Relaxed structures: Ba2CuSi2O7

In Ba2CuSi2O7, one Si atom in 8 was replaced by Sb or Bi. All runs used one cell of 48 atoms, in which the atoms and the lattice relaxed.

Ba2CuSi2O7 (P-421m), spin-polarized, relaxed in r2SCAN+D3(BJ):
{"group": "P-42_1m", "cell": {"a": 8.307, "c": 5.256}, "sites": [["Ba", "4e", 0.167, 0.667, 0.492], ["Cu", "2a", 0, 0, 0], ["O", "2c", 0, 0.5, 0.8713], ["O", "4e", 0.134, 0.366, 0.2807], ["O", "8f", 0.0788, 0.1971, 0.8448], ["Si", "4e", 0.1344, 0.3656, 0.9762]]}

Ba2CuSi2O7 (P-421m), spin-polarized, relaxed in B3LYP:
{"group": "P-42_1m", "cell": {"a": 8.377, "c": 5.373}, "sites": [["Ba", "4e", 0.1675, 0.6675, 0.4907], ["Cu", "2a", 0, 0, 0], ["O", "2c", 0, 0.5, 0.8713], ["O", "4e", 0.1345, 0.3655, 0.2729], ["O", "8f", 0.0789, 0.1982, 0.8455], ["Si", "4e", 0.134, 0.366, 0.9742]]}

Sb substituting for Si in Ba2CuSi2O7 (P-421m), 1 in 8, spin-polarized, relaxed in r2SCAN:
48
Lattice="8.3885 -0.008 -5.3491 -8.3798 -0.0007 -5.3353 0.0007 8.3798 -5.3353" pbc="T T T"
Ba 1.393 5.644 -13.221
O -1.149 5.339 -12.11
O 1.714 7.803 -11.576
O 3.464 5.839 -11.48
O 4.248 8.323 -11.409
O -4.153 8.344 -11.324
Cu -0.04 8.241 -10.86
Si -5.294 7.21 -10.818
Si 3.074 7.283 -10.833
Cu 0.006 0.019 -10.698
Cu 4.171 4.184 -10.698
Si 1.125 3.065 -10.555
Si -1.117 5.308 -10.505
O 0.012 4.178 -9.988
O 0.684 1.654 -9.871
O 2.536 3.506 -9.871
O 5.799 4.905 -9.871
O 7.666 6.771 -9.871
O -2.496 4.827 -9.785
O -0.637 6.686 -9.785
O -3.133 1.14 -9.229
O -5.276 7.177 -9.214
O 3.05 7.323 -9.229
Ba 2.866 1.324 -8.213
Ba -2.762 6.952 -8.056
Ba 5.58 6.991 -8.075
Ba -1.485 2.798 -8.048
Ba 1.392 5.675 -8.048
Ba -5.555 1.365 -7.869
Ba 6.926 2.798 -7.885
O 1.16 3.03 -7.001
O -7.284 3.094 -6.812
O -1.09 5.28 -6.786
O -1.652 0.671 -6.25
O 3.519 5.843 -6.25
O 4.767 2.477 -6.24
O 6.731 0.727 -6.145
O -3.528 2.507 -6.144
O 1.683 7.718 -6.144
Si -3.021 1.105 -5.482
Si 5.287 1.117 -5.497
Cu 4.329 4.231 -5.525
Si -1.184 5.375 -5.19
Sb 1.198 2.992 -5.142
O -0.083 4.274 -4.511
O 0.587 1.46 -4.264
O 2.73 3.604 -4.264
O -2.988 1.086 -3.879

Sb substituting for Si in Ba2CuSi2O7 (P-421m), 1 in 8, spin-polarized, relaxed in PBEsol:
48
Lattice="8.3606 -0.0083 -5.3072 -8.3495 -0.0028 -5.2896 0.0028 8.3495 -5.2896" pbc="T T T"
Ba 1.389 5.622 -13.111
O -1.138 5.315 -12.032
O 1.701 7.781 -11.495
O 3.436 5.8 -11.395
O -4.127 8.303 -11.251
O 4.245 8.283 -11.335
Cu -0.032 8.215 -10.759
Si -5.275 7.175 -10.727
Si 3.061 7.252 -10.74
Cu 0.012 0.016 -10.612
Cu 4.16 4.164 -10.612
Si 1.129 3.047 -10.467
Si -1.115 5.291 -10.42
O 0.014 4.162 -9.883
O 0.693 1.632 -9.773
O 2.544 3.484 -9.773
O 5.767 4.894 -9.778
O 7.635 6.761 -9.778
O -2.499 4.814 -9.69
O -0.638 6.675 -9.69
O -3.125 1.133 -9.129
O -5.251 7.153 -9.116
O 3.043 7.301 -9.129
Ba 2.859 1.318 -8.144
Ba -1.476 2.788 -7.978
Ba 1.389 5.652 -7.978
Ba -2.75 6.927 -7.99
Ba 5.564 6.965 -8.013
Ba -5.534 1.358 -7.799
Ba 6.903 2.79 -7.821
O 1.153 3.023 -6.97
O -7.262 3.085 -6.774
O -1.081 5.258 -6.752
O -1.625 0.673 -6.211
O 4.745 2.478 -6.206
O 3.503 5.801 -6.211
O 6.725 0.743 -6.105
O -3.509 2.505 -6.113
O 1.671 7.685 -6.113
Si 5.273 1.118 -5.45
Cu 4.311 4.211 -5.47
Si -3.002 1.102 -5.437
Sb 1.201 2.975 -5.103
Si -1.183 5.359 -5.148
O -0.084 4.26 -4.447
O 0.587 1.433 -4.222
O 2.743 3.589 -4.222
O -2.98 1.077 -3.826

Sb substituting for Si in Ba2CuSi2O7 (P-421m), 1 in 8, spin-polarized, relaxed in r2SCAN+D3(BJ):
48
Lattice="8.3609 -0.0092 -5.3248 -8.3517 0 -5.3103 0 8.3517 -5.3103" pbc="T T T"
Ba 1.382 5.627 -13.163
O -1.149 5.324 -12.059
O 1.713 7.792 -11.534
O 3.44 5.811 -11.426
O 4.247 8.281 -11.357
O -4.139 8.315 -11.268
Si -5.277 7.182 -10.767
Si 3.062 7.257 -10.783
Cu -0.039 8.214 -10.822
Cu 0.008 0.02 -10.648
Cu 4.156 4.168 -10.648
Si 1.122 3.054 -10.503
Si -1.118 5.293 -10.456
O 0.01 4.166 -9.942
O 0.682 1.646 -9.817
O 2.53 3.494 -9.817
O 5.778 4.886 -9.821
O 7.642 6.75 -9.821
O -2.493 4.811 -9.736
O -0.635 6.669 -9.736
O -3.127 1.142 -9.181
O -5.256 7.145 -9.166
O 3.034 7.302 -9.181
Ba 2.86 1.316 -8.171
Ba -1.477 2.79 -8.011
Ba 1.386 5.653 -8.011
Ba -2.752 6.928 -8.017
Ba 5.558 6.97 -8.038
Ba 6.901 2.794 -7.853
Ba -5.538 1.362 -7.828
O 1.159 3.017 -6.972
O -7.26 3.085 -6.783
O -1.086 5.262 -6.76
O -1.645 0.668 -6.233
O 4.736 2.463 -6.223
O 3.507 5.82 -6.233
O 6.717 0.736 -6.115
O -3.514 2.502 -6.115
O 1.673 7.69 -6.115
Si -3.006 1.101 -5.457
Si 5.27 1.114 -5.472
Cu 4.313 4.215 -5.512
Si -1.18 5.356 -5.165
Sb 1.201 2.975 -5.115
O -0.081 4.257 -4.491
O 0.581 1.45 -4.234
O 2.726 3.595 -4.234
O -2.969 1.08 -3.855

Sb substituting for Si in Ba2CuSi2O7 (P-421m), 1 in 8, spin-polarized, relaxed in HSE06:
48
Lattice="8.3803 -0.013 -5.3785 -8.3703 0.003 -5.3626 -0.003 8.3703 -5.3626" pbc="T T T"
Ba 1.403 5.628 -13.279
O -1.138 5.322 -12.148
O 1.737 7.795 -11.66
O 3.442 5.803 -11.531
O 4.281 8.27 -11.471
O -4.184 8.367 -11.395
Si -5.304 7.215 -10.889
Si 3.078 7.261 -10.899
Cu -0.04 8.229 -10.948
Cu 0.008 0.019 -10.743
Cu 4.165 4.176 -10.743
Si 1.139 3.044 -10.596
Si -1.103 5.287 -10.543
O 0.028 4.155 -10.029
O 0.702 1.632 -9.914
O 2.551 3.482 -9.914
O 5.774 4.913 -9.924
O 7.638 6.777 -9.924
O -2.478 4.807 -9.822
O -0.624 6.662 -9.822
O -3.12 1.14 -9.296
O -5.285 7.176 -9.286
O 3.044 7.304 -9.296
Ba 2.868 1.316 -8.227
Ba -2.754 6.938 -8.151
Ba -1.493 2.797 -8.088
Ba 1.386 5.676 -8.088
Ba 5.57 6.981 -8.095
Ba -5.552 1.369 -7.942
Ba 6.926 2.778 -7.916
O 1.155 3.029 -7.001
O -7.26 3.076 -6.821
O -1.11 5.294 -6.807
O -1.676 0.669 -6.308
O 4.759 2.443 -6.297
O 3.515 5.86 -6.308
O 6.751 0.739 -6.168
O -3.521 2.53 -6.178
O 1.654 7.705 -6.178
Cu 4.325 4.221 -5.585
Si -3.028 1.117 -5.526
Si 5.293 1.102 -5.536
Sb 1.177 3.007 -5.151
Si -1.202 5.385 -5.213
O -0.103 4.286 -4.534
O 0.58 1.493 -4.256
O 2.69 3.604 -4.256
O -2.99 1.098 -3.923

Sb substituting for Si in Ba2CuSi2O7 (P-421m), 1 in 8, spin-polarized, relaxed in B3LYP:
48
Lattice="8.4461 -0.011 -5.4446 -8.4372 0.0021 -5.4304 -0.0021 8.4372 -5.4304" pbc="T T T"
Ba 1.423 5.673 -13.45
O -1.142 5.36 -12.285
O 1.753 7.847 -11.793
O 3.48 5.863 -11.671
O 4.304 8.349 -11.604
Cu -0.046 8.283 -11.079
Si -5.343 7.279 -11.024
Si 3.105 7.322 -11.033
Cu 0.004 0.02 -10.878
Cu 4.198 4.213 -10.878
Si 1.146 3.072 -10.732
Si -1.104 5.322 -10.677
O 0.031 4.186 -10.162
O 0.706 1.654 -10.051
O 2.564 3.511 -10.051
O 5.825 4.958 -10.059
O 7.694 6.828 -10.059
O -2.483 4.846 -9.952
O -0.628 6.701 -9.952
O -3.14 1.148 -9.427
O -5.327 7.241 -9.417
O 3.07 7.357 -9.427
Ba 2.884 1.333 -8.328
Ba -1.51 2.818 -8.187
Ba 1.4 5.727 -8.187
Ba -2.776 6.993 -8.249
Ba 5.62 7.033 -8.192
Ba -5.599 1.381 -8.046
Ba 6.982 2.792 -8.02
O 1.161 3.057 -7.081
O -7.315 3.098 -6.893
O -1.122 5.339 -6.878
O -1.701 0.669 -6.372
O 4.808 2.462 -6.362
O 3.548 5.918 -6.372
O 6.791 0.736 -6.241
O -3.548 2.542 -6.247
O 1.675 7.765 -6.247
O -4.219 0.001 -6.104
Si -3.059 1.123 -5.593
Si 5.332 1.11 -5.603
Cu 4.371 4.262 -5.649
Si -1.212 5.43 -5.282
Sb 1.179 3.039 -5.218
O -0.109 4.327 -4.597
O 0.582 1.516 -4.315
O 2.702 3.635 -4.315
O -3.021 1.107 -3.987

Bi substituting for Si in Ba2CuSi2O7 (P-421m), 1 in 8, spin-polarized, relaxed in r2SCAN:
48
Lattice="8.3717 0.0444 -5.3558 -8.3828 -0.0333 -5.373 0.0333 8.3828 -5.373" pbc="T T T"
Ba 1.395 5.641 -13.34
O -1.141 5.349 -12.198
O 3.479 5.891 -11.535
O 1.685 7.844 -11.529
O -4.136 8.344 -11.386
O 4.23 8.394 -11.449
Si -5.269 7.204 -10.865
Si 3.085 7.322 -10.857
Si 1.127 3.081 -10.667
Cu -4.114 4.226 -10.698
Cu -0.018 8.322 -10.698
Si -1.096 5.304 -10.597
O 0.026 4.182 -10.076
O 0.701 1.647 -10.022
O 2.561 3.507 -10.022
O -2.465 4.833 -9.865
O 5.808 4.948 -9.945
O -0.625 6.674 -9.865
O 7.677 6.817 -9.945
O -5.54 3.74 -9.513
O -3.126 1.107 -9.252
O -5.263 7.2 -9.261
O 3.101 7.334 -9.252
Ba 2.828 1.38 -8.292
Ba -1.485 2.832 -8.085
Ba 1.376 5.693 -8.085
Ba -2.752 6.96 -8.089
Ba 5.607 7.018 -8.129
Ba 6.95 2.846 -7.967
Ba -5.564 1.356 -7.9
O 1.065 3.143 -7.346
O -7.287 3.079 -6.914
O -1.105 5.313 -6.853
O -1.637 0.637 -6.206
O 6.7 0.762 -6.162
O -3.501 2.499 -6.175
O 4.747 2.556 -6.156
O 3.571 5.845 -6.206
O 1.709 7.71 -6.175
Si -3.029 1.095 -5.491
Si 5.268 1.156 -5.484
Cu -4.18 4.193 -5.405
Bi 1.357 2.851 -5.311
Si -1.13 5.338 -5.247
O -0.042 4.25 -4.601
O 0.435 1.365 -4.139
O -3.025 1.089 -3.888
Cu -0.018 0.005 -0.032

Bi substituting for Si in Ba2CuSi2O7 (P-421m), 1 in 8, spin-polarized, relaxed in PBEsol:
48
Lattice="8.3496 0.0518 -5.3136 -8.3551 -0.0463 -5.3221 0.0463 8.3551 -5.3221" pbc="T T T"
Ba 1.401 5.622 -13.228
O -1.12 5.32 -12.115
O 3.426 5.849 -11.43
O 1.706 7.875 -11.445
O 4.279 8.323 -11.359
O -4.113 8.313 -11.303
Si -5.242 7.165 -10.767
Si 3.086 7.301 -10.753
Si 1.146 3.055 -10.575
Cu -4.091 4.2 -10.585
Cu 0 8.291 -10.585
Si -1.076 5.277 -10.508
O 0.045 4.156 -9.967
O 0.731 1.615 -9.919
O 2.586 3.47 -9.919
O 5.781 4.952 -9.851
O 7.65 6.821 -9.851
O -2.449 4.805 -9.763
O -0.605 6.649 -9.763
O -5.502 3.744 -9.414
O -5.228 7.165 -9.156
O -3.124 1.102 -9.142
O 3.098 7.324 -9.142
Ba 2.831 1.37 -8.21
Ba 5.599 7.003 -8.061
Ba -1.46 2.814 -8.008
Ba 1.387 5.66 -8.008
Ba -2.726 6.927 -8.034
Ba 6.934 2.846 -7.906
Ba -5.542 1.341 -7.829
O 1.071 3.13 -7.296
O -7.258 3.057 -6.872
O -1.089 5.29 -6.815
O -1.619 0.623 -6.173
O 3.578 5.82 -6.173
O 6.707 0.821 -6.108
O -3.472 2.499 -6.139
O 4.681 2.541 -6.123
O 1.702 7.673 -6.139
Si -3.01 1.088 -5.445
Si 5.255 1.16 -5.431
Cu -4.163 4.17 -5.356
Bi 1.364 2.836 -5.264
Si -1.125 5.326 -5.202
O -0.04 4.241 -4.531
O 0.411 1.347 -4.092
O -3.011 1.074 -3.834
Cu -0.016 0.009 -0.034

Bi substituting for Si in Ba2CuSi2O7 (P-421m), 1 in 8, spin-polarized, relaxed in r2SCAN+D3(BJ):
48
Lattice="8.3456 0.0459 -5.3285 -8.3564 -0.0351 -5.3453 0.0351 8.3564 -5.3453" pbc="T T T"
Ba 1.385 5.628 -13.275
O -1.14 5.336 -12.14
O 3.463 5.869 -11.477
O 1.683 7.832 -11.482
O 4.225 8.362 -11.394
O -4.121 8.316 -11.327
Si -5.251 7.176 -10.81
Si 3.075 7.301 -10.803
Si 1.125 3.071 -10.609
Cu -4.103 4.211 -10.647
Cu -0.016 8.299 -10.647
Si -1.094 5.29 -10.541
O 0.699 1.639 -9.963
O 2.557 3.496 -9.963
O 0.026 4.17 -10.02
O 5.792 4.929 -9.889
O 7.658 6.795 -9.889
O -2.461 4.817 -9.809
O -0.621 6.657 -9.809
O -5.517 3.732 -9.452
O -3.121 1.109 -9.201
O -5.243 7.169 -9.209
O 3.087 7.317 -9.201
Ba 2.823 1.373 -8.244
Ba 5.588 6.999 -8.088
Ba -1.478 2.821 -8.043
Ba 1.374 5.674 -8.043
Ba -2.741 6.936 -8.046
Ba -5.547 1.352 -7.854
Ba 6.924 2.846 -7.929
O 1.064 3.132 -7.307
O -7.265 3.069 -6.882
O -1.099 5.295 -6.825
O -1.63 0.634 -6.187
O 3.562 5.826 -6.187
O 6.683 0.768 -6.132
O -3.49 2.493 -6.146
O 4.72 2.547 -6.136
O 1.703 7.685 -6.146
Si -3.016 1.091 -5.465
Si 5.251 1.156 -5.458
Cu -4.166 4.178 -5.379
Bi 1.365 2.831 -5.279
Si -1.122 5.317 -5.22
O -0.034 4.23 -4.581
O 0.429 1.356 -4.107
O -3.008 1.082 -3.864
Cu -0.018 0.005 -0.033

Bi substituting for Si in Ba2CuSi2O7 (P-421m), 1 in 8, spin-polarized, relaxed in HSE06:
48
Lattice="8.3548 0.0348 -5.3897 -8.3679 -0.0217 -5.4103 0.0217 8.3679 -5.4103" pbc="T T T"
Ba 1.399 5.616 -13.421
O -1.153 5.348 -12.25
O 3.491 5.882 -11.639
O 1.659 7.786 -11.612
O -4.136 8.331 -11.48
Si -5.277 7.202 -10.954
Si 3.069 7.297 -10.947
Cu -4.109 4.219 -10.78
Cu -0.024 8.304 -10.78
Si 1.119 3.076 -10.716
Si -1.107 5.301 -10.65
O 0.688 1.647 -10.069
O 2.548 3.507 -10.069
O 0.016 4.179 -10.132
O 5.785 4.932 -9.988
O 7.652 6.799 -9.988
O -2.475 4.834 -9.914
O -0.639 6.67 -9.914
O -5.555 3.692 -9.578
O -5.282 7.205 -9.35
O -3.098 1.105 -9.343
O 3.09 7.292 -9.343
Ba 2.813 1.382 -8.358
Ba 5.59 6.994 -8.186
Ba -1.496 2.835 -8.136
Ba 1.36 5.69 -8.136
Ba -2.762 6.957 -8.148
Ba -5.554 1.36 -7.971
Ba 6.947 2.818 -8.01
O 1.055 3.139 -7.385
O -7.268 3.073 -6.929
O -1.124 5.319 -6.868
O -1.629 0.657 -6.243
O 6.681 0.726 -6.228
O -3.508 2.501 -6.235
O 4.777 2.557 -6.202
O 3.538 5.824 -6.243
O 1.694 7.702 -6.235
O 4.166 0.029 -6.125
Si -3.029 1.104 -5.544
Si 5.266 1.147 -5.537
Cu -4.177 4.193 -5.44
Bi 1.329 2.866 -5.344
Si -1.143 5.338 -5.262
O -0.053 4.247 -4.622
O 0.481 1.382 -4.167
O -3.032 1.109 -3.94
Cu -0.02 0.004 -0.03

Bi substituting for Si in Ba2CuSi2O7 (P-421m), 1 in 8, spin-polarized, relaxed in B3LYP:
48
Lattice="8.4255 0.0281 -5.4613 -8.4355 -0.0181 -5.477 0.0181 8.4355 -5.477" pbc="T T T"
Ba 1.419 5.66 -13.589
O -1.159 5.385 -12.394
O 3.518 5.933 -11.782
O 1.681 7.842 -11.743
O -4.176 8.402 -11.615
Si -5.32 7.265 -11.086
Si 3.099 7.352 -11.082
Si 1.128 3.099 -10.863
Cu -4.135 4.251 -10.908
Cu -0.024 8.362 -10.908
Si -1.108 5.335 -10.791
O 0.02 4.207 -10.279
O 0.697 1.664 -10.216
O 2.562 3.529 -10.216
O -2.48 4.867 -10.051
O 5.824 4.983 -10.131
O -0.64 6.707 -10.051
O 7.697 6.856 -10.131
O -5.595 3.715 -9.708
O -3.113 1.109 -9.474
O -5.328 7.271 -9.479
O 3.118 7.34 -9.474
Ba 2.837 1.39 -8.469
Ba -2.783 7.01 -8.25
Ba 5.637 7.043 -8.28
Ba -1.512 2.854 -8.241
Ba 1.373 5.738 -8.241
Ba -5.6 1.373 -8.076
Ba 7.003 2.825 -8.112
O 1.071 3.155 -7.487
O -7.326 3.099 -7.008
O -1.134 5.361 -6.935
O -1.65 0.657 -6.301
O 6.729 0.727 -6.305
O -3.53 2.514 -6.304
O 4.821 2.564 -6.266
O 3.57 5.877 -6.301
O 1.713 7.757 -6.304
O 4.204 0.023 -6.191
Si -3.057 1.111 -5.609
Si 5.311 1.146 -5.605
Cu -4.217 4.23 -5.506
Bi 1.312 2.915 -5.411
Si -1.167 5.394 -5.326
O -0.079 4.306 -4.663
O 0.494 1.386 -4.231
O -3.062 1.119 -4.002
Cu -0.022 0.008 -0.029
